Relaxed structures: WMo2

In WMo2, every Mo atom was replaced by Co, Ta or Re. Each began in the structure of WMo2, and the atoms and the lattice relaxed within its symmetry.

WMo2 (P-3m1), unstable to distortion according to a learned potential, relaxed in PBEsol (VASP):
{"group": "P-3m1", "cell": {"a": 2.975, "c": 12.435}, "sites": [["Mo", "1a", 0, 0, 0], ["Mo", "1b", 0, 0, 0.5], ["Mo", "2d", "1/3", "2/3", 0.165], ["W", "2d", "1/3", "2/3", 0.6678]]}

WTa2 (P-3m1), unstable to distortion according to a learned potential, relaxed in PBEsol (VASP):
{"group": "P-3m1", "cell": {"a": 3.047, "c": 13.002}, "sites": [["Ta", "1a", 0, 0, 0], ["Ta", "1b", 0, 0, 0.5], ["Ta", "2d", "1/3", "2/3", 0.1754], ["W", "2d", "1/3", "2/3", 0.6635]]}

WRe2 (P-3m1), relaxed in PBEsol (VASP):
{"group": "P-3m1", "cell": {"a": 2.772, "c": 13.56}, "sites": [["Re", "1a", 0, 0, 0], ["Re", "1b", 0, 0, 0.5], ["Re", "2d", "1/3", "2/3", 0.1622], ["W", "2d", "1/3", "2/3", 0.6677]]}

WTa2 (P-3m1), held on the lattice of WMo2, relaxed in PBEsol (VASP):
{"group": "P-3m1", "cell": {"a": 2.975, "c": 12.435}, "sites": [["Ta", "1a", 0, 0, 0], ["Ta", "1b", 0, 0, 0.5], ["Ta", "2d", "1/3", "2/3", 0.1729], ["W", "2d", "1/3", "2/3", 0.6648]]}
